Relaxed structures: ScZr4Zn5

One point defect at a time was put into ScZr4Zn5: Zr-on-Sc antisite; Zn vacancy (site 3 of 3); Zn-on-Zr antisite (site 2 of 2). The perfect cell has 40 atoms. Its lattice was held, and the atoms relaxed.

ScZr4Zn5 (P4/mmm), relaxed in r2SCAN:
{"group": "P4/mmm", "cell": {"a": 3.313, "c": 16.724}, "sites": [["Sc", "1a", 0, 0, 0], ["Zn", "1d", 0.5, 0.5, 0.5], ["Zn", "2h", 0.5, 0.5, 0.0977], ["Zn", "2h", 0.5, 0.5, 0.3002], ["Zr", "2g", 0, 0, 0.1999], ["Zr", "2g", 0, 0, 0.4001]]}

ScZr4Zn5 (P4/mmm), relaxed in PBEsol:
{"group": "P4/mmm", "cell": {"a": 3.28, "c": 16.587}, "sites": [["Sc", "1a", 0, 0, 0], ["Zn", "1d", 0.5, 0.5, 0.5], ["Zn", "2h", 0.5, 0.5, 0.0975], ["Zn", "2h", 0.5, 0.5, 0.3001], ["Zr", "2g", 0, 0, 0.1999], ["Zr", "2g", 0, 0, 0.4001]]}

A neutral Zr-on-Sc antisite in ScZr4Zn5 (P4/mmm), 40-atom cell, relaxed in r2SCAN:
{"group": "I4/mmm", "cell": {"a": 6.626, "c": 33.449}, "sites": [["Sc", "2b", 0, 0, 0.5], ["Sc", "4c", 0, 0.5, 0], ["Zn", "8f", 0.25, 0.25, 0.25], ["Zn", "16m", 0.2475, 0.2475, 0.4512], ["Zn", "16m", 0.2491, 0.2491, 0.1499], ["Zr", "2a", 0, 0, 0], ["Zr", "4e", 0, 0, 0.0994], ["Zr", "4e", 0, 0, 0.2001], ["Zr", "4e", 0, 0, 0.3001], ["Zr", "4e", 0, 0, 0.3998], ["Zr", "8g", 0, 0.5, 0.0997], ["Zr", "8g", 0, 0.5, 0.1999]]}

A neutral Zr-on-Sc antisite in ScZr4Zn5 (P4/mmm), 40-atom cell, relaxed in PBEsol:
{"group": "I4/mmm", "cell": {"a": 6.561, "c": 33.174}, "sites": [["Sc", "2b", 0, 0, 0.5], ["Sc", "4c", 0, 0.5, 0], ["Zn", "8f", 0.25, 0.25, 0.25], ["Zn", "16m", 0.2474, 0.2474, 0.4512], ["Zn", "16m", 0.249, 0.249, 0.1499], ["Zr", "2a", 0, 0, 0], ["Zr", "4e", 0, 0, 0.0995], ["Zr", "4e", 0, 0, 0.2002], ["Zr", "4e", 0, 0, 0.3001], ["Zr", "4e", 0, 0, 0.3997], ["Zr", "8g", 0, 0.5, 0.0997], ["Zr", "8g", 0, 0.5, 0.1999]]}

A neutral Zn vacancy (site 3 of 3) in ScZr4Zn5 (P4/mmm), 40-atom cell, relaxed in r2SCAN:
{"group": "I4mm", "cell": {"a": 6.626, "c": 33.449}, "sites": [["Sc", "8c", 0.2487, 0.2487, 0.7507], ["Zn", "2a", 0, 0, 0.0998], ["Zn", "2a", 0, 0, 0.2011], ["Zn", "2a", 0, 0, 0.2996], ["Zn", "2a", 0, 0, 0.4999], ["Zn", "2a", 0, 0, 0.5988], ["Zn", "2a", 0, 0, 0.7013], ["Zn", "2a", 0, 0, 0.8018], ["Zn", "2a", 0, 0, 0.9005], ["Zn", "2a", 0, 0, 0.9972], ["Zn", "4b", 0, 0.5, 0.0994], ["Zn", "4b", 0, 0.5, 0.2012], ["Zn", "4b", 0, 0.5, 0.3005], ["Zn", "4b", 0, 0.5, 0.4004], ["Zn", "4b", 0, 0.5, 0.4987], ["Zr", "8c", 0.2436, 0.2436, 0.4486], ["Zr", "8c", 0.2439, 0.2439, 0.3517], ["Zr", "8c", 0.2488, 0.2488, 0.0491], ["Zr", "8c", 0.2496, 0.2496, 0.6498]]}

A neutral Zn vacancy (site 3 of 3) in ScZr4Zn5 (P4/mmm), 40-atom cell, relaxed in PBEsol:
{"group": "I4mm", "cell": {"a": 6.561, "c": 33.174}, "sites": [["Sc", "8c", 0.2486, 0.2486, 0.7508], ["Zn", "2a", 0, 0, 0.1], ["Zn", "2a", 0, 0, 0.2015], ["Zn", "2a", 0, 0, 0.2992], ["Zn", "2a", 0, 0, 0.5001], ["Zn", "2a", 0, 0, 0.5988], ["Zn", "2a", 0, 0, 0.7014], ["Zn", "2a", 0, 0, 0.8021], ["Zn", "2a", 0, 0, 0.9003], ["Zn", "2a", 0, 0, 0.9966], ["Zn", "4b", 0, 0.5, 0.0995], ["Zn", "4b", 0, 0.5, 0.2014], ["Zn", "4b", 0, 0.5, 0.3005], ["Zn", "4b", 0, 0.5, 0.4002], ["Zn", "4b", 0, 0.5, 0.4985], ["Zr", "8c", 0.243, 0.243, 0.4484], ["Zr", "8c", 0.2431, 0.2431, 0.3518], ["Zr", "8c", 0.2484, 0.2484, 0.049], ["Zr", "8c", 0.2496, 0.2496, 0.6499]]}

A neutral Zn-on-Zr antisite (site 2 of 2) in ScZr4Zn5 (P4/mmm), 40-atom cell, relaxed in r2SCAN:
{"group": "I4mm", "cell": {"a": 6.626, "c": 33.449}, "sites": [["Sc", "2a", 0, 0, 0.0013], ["Sc", "2a", 0, 0, 0.4998], ["Sc", "4b", 0, 0.5, 0.0001], ["Zn", "2a", 0, 0, 0.2], ["Zn", "8c", 0.2343, 0.2343, 0.2469], ["Zn", "8c", 0.2348, 0.2348, 0.1533], ["Zn", "8c", 0.2445, 0.2445, 0.5498], ["Zn", "8c", 0.2462, 0.2462, 0.849], ["Zn", "8c", 0.2494, 0.2494, 0.951], ["Zr", "2a", 0, 0, 0.1012], ["Zr", "2a", 0, 0, 0.2991], ["Zr", "2a", 0, 0, 0.3988], ["Zr", "2a", 0, 0, 0.6048], ["Zr", "2a", 0, 0, 0.7003], ["Zr", "2a", 0, 0, 0.7953], ["Zr", "2a", 0, 0, 0.8993], ["Zr", "4b", 0, 0.5, 0.1008], ["Zr", "4b", 0, 0.5, 0.2002], ["Zr", "4b", 0, 0.5, 0.2993], ["Zr", "4b", 0, 0.5, 0.3998]]}

A neutral Zn-on-Zr antisite (site 2 of 2) in ScZr4Zn5 (P4/mmm), 40-atom cell, relaxed in PBEsol:
{"group": "I4mm", "cell": {"a": 6.561, "c": 33.174}, "sites": [["Sc", "2a", 0, 0, 0.0016], ["Sc", "2a", 0, 0, 0.4994], ["Sc", "4b", 0, 0.5, 0.0001], ["Zn", "2a", 0, 0, 0.1998], ["Zn", "8c", 0.2335, 0.2335, 0.2469], ["Zn", "8c", 0.2341, 0.2341, 0.1533], ["Zn", "8c", 0.2429, 0.2429, 0.5497], ["Zn", "8c", 0.2451, 0.2451, 0.849], ["Zn", "8c", 0.249, 0.249, 0.9511], ["Zr", "2a", 0, 0, 0.1006], ["Zr", "2a", 0, 0, 0.2996], ["Zr", "2a", 0, 0, 0.3988], ["Zr", "2a", 0, 0, 0.6051], ["Zr", "2a", 0, 0, 0.7002], ["Zr", "2a", 0, 0, 0.7949], ["Zr", "2a", 0, 0, 0.8996], ["Zr", "4b", 0, 0.5, 0.1007], ["Zr", "4b", 0, 0.5, 0.2002], ["Zr", "4b", 0, 0.5, 0.2993], ["Zr", "4b", 0, 0.5, 0.3998]]}
